Relaxed structures: WIr3

In WIr3, one W atom in 8 was replaced by Mo or Ta. All runs used one cell of 32 atoms, in which the atoms and the lattice relaxed.

Mo substituting for W in WIr3 (Pm-3m), 1 in 8, relaxed in r2SCAN (VASP):
{"group": "Pm-3m", "cell": {"a": 7.753}, "sites": [["Ir", "12i", 0, 0.2502, 0.2502], ["Ir", "12j", 0.2501, 0.2501, 0.5], ["Mo", "1a", 0, 0, 0], ["W", "1b", 0.5, 0.5, 0.5], ["W", "3c", 0, 0.5, 0.5], ["W", "3d", 0, 0, 0.5]]}

Mo substituting for W in WIr3 (Pm-3m), 1 in 8, relaxed in PBEsol (VASP):
{"group": "Pm-3m", "cell": {"a": 7.716}, "sites": [["Ir", "12i", 0, 0.2501, 0.2501], ["Ir", "12j", 0.2501, 0.2501, 0.5], ["Mo", "1a", 0, 0, 0], ["W", "1b", 0.5, 0.5, 0.5], ["W", "3c", 0, 0.5, 0.5], ["W", "3d", 0, 0, 0.5]]}

Ta substituting for W in WIr3 (Pm-3m), 1 in 8, relaxed in r2SCAN (VASP):
{"group": "Pm-3m", "cell": {"a": 7.762}, "sites": [["Ir", "12i", 0, 0.2519, 0.2519], ["Ir", "12j", 0.25, 0.25, 0.5], ["Ta", "1a", 0, 0, 0], ["W", "1b", 0.5, 0.5, 0.5], ["W", "3c", 0, 0.5, 0.5], ["W", "3d", 0, 0, 0.5]]}

Ta substituting for W in WIr3 (Pm-3m), 1 in 8, relaxed in PBEsol (VASP):
{"group": "Pm-3m", "cell": {"a": 7.725}, "sites": [["Ir", "12i", 0, 0.2519, 0.2519], ["Ir", "12j", 0.25, 0.25, 0.5], ["Ta", "1a", 0, 0, 0], ["W", "1b", 0.5, 0.5, 0.5], ["W", "3c", 0, 0.5, 0.5], ["W", "3d", 0, 0, 0.5]]}
